Relaxed structures: Ni2CuSn

Superlattices of Ni2CuSn and Co2CuSn were built with (010) interfaces. Each has n planes of Ni and then n of Co, and n was varied. Indices refer to the conventional cell of the ordered crystal (Amm2). On the hexagonal axes of the simpler crystal in which Ni and Cu aren't told apart, (010) is of the type {11-20}. Each stands free: its atoms and lattice relaxed, so the two kinds of layer share one in-plane lattice. The two pure crystals are given unstrained, in the same structure.

Ni2CuSn (Amm2), relaxed in PBEsol (GPAW):
{"group": "Amm2", "cell": {"a": 4.234, "b": 5.264, "c": 9.2}, "sites": [["Cu", "4e", 0.5, 0.2328, 0.9241], ["Ni", "2a", 0, 0, 0.8354], ["Ni", "2b", 0.5, 0, 0.1652], ["Ni", "4d", 0, 0.2434, 0.0779], ["Sn", "2a", 0, 0, 0.3285], ["Sn", "2b", 0.5, 0, 0.6668]]}
